Relaxed structures: MgHg2STe2

In MgHg2STe2, every Mg atom was replaced by Be or Cd. Each began in the structure of MgHg2STe2, and the atoms and the lattice relaxed within its symmetry.

MgHg2STe2 (P3m1), relaxed in r2SCAN (our DFT code):
{"group": "P3m1", "cell": {"a": 4.444, "c": 10.928}, "sites": [["Hg", "1b", "1/3", "2/3", 0.9749], ["Hg", "1c", "2/3", "1/3", 0.3343], ["Mg", "1a", 0, 0, 0.6926], ["S", "1b", "1/3", "2/3", 0.7378], ["Te", "1a", 0, 0, 0.4345], ["Te", "1c", "2/3", "1/3", 0.0759]]}

MgHg2STe2 (P3m1), relaxed in LDA (GPAW):
{"group": "P3m1", "cell": {"a": 4.373, "c": 10.663}, "sites": [["Hg", "1b", "1/3", "2/3", 0.9751], ["Hg", "1c", "2/3", "1/3", 0.3346], ["Mg", "1a", 0, 0, 0.6944], ["S", "1b", "1/3", "2/3", 0.7364], ["Te", "1a", 0, 0, 0.4339], ["Te", "1c", "2/3", "1/3", 0.0757]]}

BeHg2STe2 (P3m1), unstable to distortion according to a learned potential, relaxed in PBEsol (our DFT code):
{"group": "P3m1", "cell": {"a": 4.219, "c": 10.673}, "sites": [["Be", "1a", 0, 0, 0.6822], ["Hg", "1b", "1/3", "2/3", 0.9608], ["Hg", "1c", "2/3", "1/3", 0.3384], ["S", "1b", "1/3", "2/3", 0.7266], ["Te", "1a", 0, 0, 0.4589], ["Te", "1c", "2/3", "1/3", 0.083]]}

BeHg2STe2 (P3m1), unstable to distortion according to a learned potential, relaxed in LDA (GPAW):
{"group": "P3m1", "cell": {"a": 4.18, "c": 10.547}, "sites": [["Be", "1a", 0, 0, 0.6824], ["Hg", "1b", "1/3", "2/3", 0.9616], ["Hg", "1c", "2/3", "1/3", 0.3387], ["S", "1b", "1/3", "2/3", 0.7261], ["Te", "1a", 0, 0, 0.4583], ["Te", "1c", "2/3", "1/3", 0.0829]]}

CdHg2STe2 (P3m1), relaxed in r2SCAN (our DFT code):
{"group": "P3m1", "cell": {"a": 4.487, "c": 11.006}, "sites": [["Cd", "1a", 0, 0, 0.6887], ["Hg", "1b", "1/3", "2/3", 0.9789], ["Hg", "1c", "2/3", "1/3", 0.3321], ["S", "1b", "1/3", "2/3", 0.7448], ["Te", "1a", 0, 0, 0.4295], ["Te", "1c", "2/3", "1/3", 0.0761]]}

CdHg2STe2 (P3m1), relaxed in PBEsol (our DFT code):
{"group": "P3m1", "cell": {"a": 4.447, "c": 10.901}, "sites": [["Cd", "1a", 0, 0, 0.6887], ["Hg", "1b", "1/3", "2/3", 0.9786], ["Hg", "1c", "2/3", "1/3", 0.3321], ["S", "1b", "1/3", "2/3", 0.7447], ["Te", "1a", 0, 0, 0.4296], ["Te", "1c", "2/3", "1/3", 0.0763]]}

CdHg2STe2 (P3m1), relaxed in LDA (GPAW):
{"group": "P3m1", "cell": {"a": 4.39, "c": 10.766}, "sites": [["Cd", "1a", 0, 0, 0.6883], ["Hg", "1b", "1/3", "2/3", 0.9787], ["Hg", "1c", "2/3", "1/3", 0.3323], ["S", "1b", "1/3", "2/3", 0.7438], ["Te", "1a", 0, 0, 0.4303], ["Te", "1c", "2/3", "1/3", 0.0766]]}

CdHg2STe2 (P3m1), held on the lattice of MgHg2STe2, relaxed in r2SCAN (our DFT code):
{"group": "P3m1", "cell": {"a": 4.444, "c": 10.929}, "sites": [["Cd", "1a", 0, 0, 0.6893], ["Hg", "1b", "1/3", "2/3", 0.9781], ["Hg", "1c", "2/3", "1/3", 0.3317], ["S", "1b", "1/3", "2/3", 0.7441], ["Te", "1a", 0, 0, 0.4304], ["Te", "1c", "2/3", "1/3", 0.0763]]}

CdHg2STe2 (P3m1), held on the lattice of MgHg2STe2, relaxed in PBEsol (our DFT code):
{"group": "P3m1", "cell": {"a": 4.421, "c": 10.798}, "sites": [["Cd", "1a", 0, 0, 0.6897], ["Hg", "1b", "1/3", "2/3", 0.9782], ["Hg", "1c", "2/3", "1/3", 0.3324], ["S", "1b", "1/3", "2/3", 0.7435], ["Te", "1a", 0, 0, 0.4301], ["Te", "1c", "2/3", "1/3", 0.0761]]}

CdHg2STe2 (P3m1), held on the lattice of MgHg2STe2, relaxed in LDA (GPAW):
{"group": "P3m1", "cell": {"a": 4.373, "c": 10.662}, "sites": [["Cd", "1a", 0, 0, 0.6894], ["Hg", "1b", "1/3", "2/3", 0.9786], ["Hg", "1c", "2/3", "1/3", 0.3328], ["S", "1b", "1/3", "2/3", 0.7425], ["Te", "1a", 0, 0, 0.4305], ["Te", "1c", "2/3", "1/3", 0.0762]]}
